Relaxed structures: LiFeNbO4

A uniaxial stress strained LiFeNbO4 along [100]. Positive strain is tensile. Indices refer to the conventional cell of the ordered crystal (Imma). The atoms and the rest of the lattice relaxed, so that the only stress is the imposed one.

LiFeNbO4 (Imma), -2.4% uniaxial strain along [100], spin-polarized, relaxed in LDA (Quantum ESPRESSO):
{"group": "Imma", "cell": {"a": 5.667, "b": 6.093, "c": 8.588}, "sites": [["Fe", "4d", 0.25, 0.25, 0.75], ["Li", "4e", 0, 0.25, 0.142], ["Nb", "4b", 0, 0, 0.5], ["O", "8h", 0, 0.0184, 0.7293], ["O", "8i", 0.2313, 0.25, 0.5001]]}

LiFeNbO4 (Imma), -1.2% uniaxial strain along [100], spin-polarized, relaxed in LDA (Quantum ESPRESSO):
{"group": "Imma", "cell": {"a": 5.737, "b": 6.087, "c": 8.532}, "sites": [["Fe", "4d", 0.25, 0.25, 0.75], ["Li", "4e", 0, 0.25, 0.1403], ["Nb", "4b", 0, 0, 0.5], ["O", "8h", 0, 0.0199, 0.7307], ["O", "8i", 0.2291, 0.25, 0.4994]]}

LiFeNbO4 (Imma), +1.2% uniaxial strain along [100], spin-polarized, relaxed in LDA (Quantum ESPRESSO):
{"group": "Imma", "cell": {"a": 5.876, "b": 6.076, "c": 8.426}, "sites": [["Fe", "4d", 0.25, 0.25, 0.75], ["Li", "4e", 0, 0.25, 0.3632], ["Nb", "4a", 0, 0, 0], ["O", "8h", 0, 0.0227, 0.7665], ["O", "8i", 0.2249, 0.25, 0.0019]]}

LiFeNbO4 (Imma), +2.4% uniaxial strain along [100], spin-polarized, relaxed in LDA (Quantum ESPRESSO):
{"group": "Imma", "cell": {"a": 5.946, "b": 6.07, "c": 8.372}, "sites": [["Fe", "4d", 0.25, 0.25, 0.75], ["Li", "4e", 0, 0.25, 0.3649], ["Nb", "4a", 0, 0, 0], ["O", "8h", 0, 0.0239, 0.7651], ["O", "8i", 0.2228, 0.25, 0.0025]]}

LiFeNbO4 (Imma), +2.4% uniaxial strain along [100], other dimensions held, spin-polarized, relaxed in LDA (Quantum ESPRESSO):
{"group": "Imma", "cell": {"a": 5.946, "b": 6.081, "c": 8.479}, "sites": [["Fe", "4d", 0.25, 0.25, 0.75], ["Li", "4e", 0, 0.25, 0.3636], ["Nb", "4a", 0, 0, 0], ["O", "8h", 0, 0.0241, 0.7677], ["O", "8i", 0.2228, 0.25, 0.0016]]}
